Relaxed structures: ZrTiWTe6

The W and Zr atoms of ZrTiWTe6 were arranged in different patterns on the sites that they share. All patterns used one cell of 18 atoms with 4 of these sites, and the atoms and the lattice relaxed.

ZrTiWTe6 (P312), relaxed in rev-vdW-DF2 (VASP):
{"group": "P312", "cell": {"a": 6.464, "c": 6.691}, "sites": [["Te", "6l", 0.0107, 0.3329, 0.2678], ["Ti", "1c", "1/3", "2/3", 0], ["W", "1a", 0, 0, 0], ["Zr", "1e", "2/3", "1/3", 0]]}

ZrTiWTe6 (P-31c), relaxed in rev-vdW-DF2 (VASP):
{"group": "P-31c", "cell": {"a": 6.466, "c": 13.339}, "sites": [["Te", "12i", 0.0113, 0.3336, 0.3843], ["Ti", "2a", 0, 0, 0.25], ["W", "2c", "1/3", "2/3", 0.25], ["Zr", "2d", "1/3", "2/3", 0.75]]}

ZrTiWTe6 (P-31m), unstable to distortion according to a learned potential, relaxed in rev-vdW-DF2 (VASP):
{"group": "P-31m", "cell": {"a": 6.478, "c": 13.367}, "sites": [["Te", "6k", 0, 0.3236, 0.6381], ["Te", "6k", 0, 0.3332, 0.1298], ["Ti", "1a", 0, 0, 0], ["Ti", "1b", 0, 0, 0.5], ["W", "2c", "1/3", "2/3", 0], ["Zr", "2d", "1/3", "2/3", 0.5]]}
